Magnetic moments of Nb2CrP (C2)

The starting structure is that of Nb3Si (I-4), with the Nb on one of its sites replaced by Cr, and Si replaced by P.

VASP relaxed the atoms and the lattice in PBE, with PBE PAW potentials (P, Cr_pv, Nb_pv), a 520 eV cutoff, Gaussian smearing of 0.1 eV and 6×6×6 k-points along the computed cell's own vectors. The spins are collinear and spin–orbit coupling is left out, so no moment has an orbital part. An atom's moment is the part within a sphere round it, so the atoms' moments needn't add up to the cell's. In a test, such moments on V to Ni lay typically 0.2 to 0.4 μB from measured ordered moments. In a test, a search of spin orders like the one below ended with antiparallel spins for three in four known antiferromagnets, and with parallel ones for seven in eight ferromagnets.

Computing times, on virtual CPUs of a shared server
Method | k-points | Work | Runs | Total CPU time
PBE (VASP) | 6×6×6 | 1 cell of 16 atoms, relaxed | 13 | 25 h
A total includes any relaxation, mostly from another method's geometry, and further runs for band edges, spin states, other properties or references, whose cells and meshes can differ.

The relaxed crystal lies within 0.1 Å of the higher symmetry I-4. In a test of crystals so near a higher symmetry, about one in twenty had stopped over 1 meV per atom short of its minimum. The PBE formation energy is against the pure elements, each relaxed by the same method, and has no fitted corrections. In a test on known compounds, such values lay typically 0.05 eV per atom from measured enthalpies, and over 0.18 in one case of ten. It doesn't show whether the crystal is stable against other compounds.

Net spin moment of the 16-atom cell: PBE gives 0.00 μB
Formation energy: PBE gives −0.438 eV/atom
Volume: PBE gives 15.10 Å³ per atom

In PBE the state given has antiparallel spins that cancel, and no gap or one of under 0.1 eV. Its spins started with sizes of 3 μB on Cr. The crystal was first relaxed from a start with parallel spins, and two other patterns of signs were then tried at that geometry. The lower lay 3 meV per atom of Cr below the first state, so it was relaxed in its turn and is the one given. The first had no atom with a moment of 0.1 μB or more, with a net moment of 0.00 μB for this cell. So small a difference leaves the true order open. The relaxation kept the symmetry of the atoms and their starting spins. Any distortions of under 0.02 Å were then averaged out. The crystal started in the space group I-4 and ended in C2. That change may belong to this one state at 0 K, and need not be seen in a sample.

The crystal is monoclinic (C2). Its 16-atom cell in POSCAR format:
Nb2CrP
1.0
-4.9472 4.942 2.4669
4.9472 -4.942 2.4669
4.9527 4.9475 -2.4669
P Cr Nb
4 4 8
Direct
0.9716 0.6966 0.6623
0.0343 0.3094 0.3377
0.6916 0.0283 0.7241
0.3042 0.9675 0.2759
0.4877 0.1418 0.6157
0.5261 0.872 0.3843
0.1278 0.5136 0.6549
0.8587 0.4728 0.3451
0.1526 0.1663 0.8118
0.3546 0.3408 0.1882
0.6594 0.8472 0.0137
0.8335 0.6456 0.9863
0.521 0.5585 0.5993
0.9591 0.9217 0.4007
0.0767 0.4773 0.0361
0.4412 0.0407 0.9639

Spin moments in μB, in the same order of atoms:
PBE: −0.01 0.01 −0.01 0.01 1.02 −1.02 0.93 −0.93 −0.04 0.04 −0.01 0.01 −0.04 0.04 0.03 −0.03